Orthorhombic Pd6Au4MgAl from first principles

This crystal was built from Pd3Au2Al (Cmmm) by replacing 50% of the Al by Mg in an ordered pattern.

How was it computed?
r2SCAN: meta-GGA DFT (VASP), gave the structure
PBEsol: plane-wave DFT (VASP), relaxed for itself
PET-OMat-S: machine-learned potential, relaxed for itself

Computing times, on virtual CPUs of a shared Intel Xeon server
Method | k-points | One run
r2SCAN (VASP) | 8×8×4 | not given
r2SCAN (GPAW) | 8×8×4 | 14 min on 8 CPUs
PBEsol (VASP) | 8×8×4 | not given
r2SCAN-L (VASP) | 8×8×4 | not given
PET-OMat-S | n/a | under 1 s on 1 CPU
One run is the wall time to compute the 12-atom cell from scratch, at fixed geometry with those k-points, plus any analysis of its bands, orbitals and charges, which differs between methods.

The density of states is a broadened average over interpolated bands, and can be 20% or more from the value at the Fermi level itself.

What does the calculation predict?
Property | Method and value
Formation energy (eV/atom) | r2SCAN gives −0.428, PBEsol gives −0.411, PET-OMat-S gives −0.425
Volume per atom (Å³) | r2SCAN gives 15.77, PBEsol gives 15.35, PET-OMat-S gives 16.14
Bulk modulus (GPa) | PET-OMat-S gives 137
Density of states within 0.4 eV of E_F (states/eV per atom) | r2SCAN gives 0.30, PBEsol gives 0.35

It has no band gap in r2SCAN, and the states at the Fermi level are mainly Pd d and Au d. The force field EAM has no result, as it relaxes the crystal to another structure.

What is known of its stability?
At 0 K, PET-OMat-S finds no imaginary vibration in a supercell of 48 atoms. Its r2SCAN energy of mixing from Pd3Au2Al and Pd3Au2Mg in the Cmmm structure is −4 meV/atom.

Where are the atoms?
{"space_group": "Amm2 (No. 38)", "abc_angstrom": [7.181, 4.189, 12.583], "angles": [90, 90, 90], "sites": [["Mg", "2b", 0.5, 0, 0.1577], ["Al", "2b", 0.5, 0, 0.8389], ["Pd", "4c", 0.2562, 0, 0.9938], ["Pd", "4c", 0.277, 0, 0.3299], ["Pd", "4c", 0.2689, 0, 0.676], ["Au", "2a", 0, 0, 0.5014], ["Au", "2b", 0.5, 0, 0.5047], ["Au", "2a", 0, 0, 0.1666], ["Au", "2a", 0, 0, 0.8314]]}